Relaxed structures: CeO

Hydrostatic pressure was applied to CeO. The atoms and the lattice relaxed at each pressure.

CeO (R3m), spin-polarized, not the ground state, relaxed in PBEsol (VASP):
{"group": "R3m", "cell": {"a": 3.815, "c": 18.724}, "sites": [["Ce", "3a", 0, 0, 0.5009], ["Ce", "3a", 0, 0, 0.9943], ["O", "3a", 0, 0, 0.1187], ["O", "3a", 0, 0, 0.6362]]}

CeO (R3m), at 3 GPa, spin-polarized, not the ground state, relaxed in PBEsol (VASP):
{"group": "R3m", "cell": {"a": 3.786, "c": 18.46}, "sites": [["Ce", "3a", 0, 0, 0.5011], ["Ce", "3a", 0, 0, 0.9937], ["O", "3a", 0, 0, 0.1186], ["O", "3a", 0, 0, 0.6367]]}

CeO (R3m), at 6 GPa, spin-polarized, not the ground state, relaxed in PBEsol (VASP):
{"group": "R3m", "cell": {"a": 3.761, "c": 18.202}, "sites": [["Ce", "3a", 0, 0, 0.5013], ["Ce", "3a", 0, 0, 0.993], ["O", "3a", 0, 0, 0.1186], ["O", "3a", 0, 0, 0.637]]}

CeO (R3m), at 9 GPa, spin-polarized, not the ground state, relaxed in PBEsol (VASP):
{"group": "R3m", "cell": {"a": 3.738, "c": 17.957}, "sites": [["Ce", "3a", 0, 0, 0.5017], ["Ce", "3a", 0, 0, 0.9922], ["O", "3a", 0, 0, 0.1183], ["O", "3a", 0, 0, 0.6378]]}
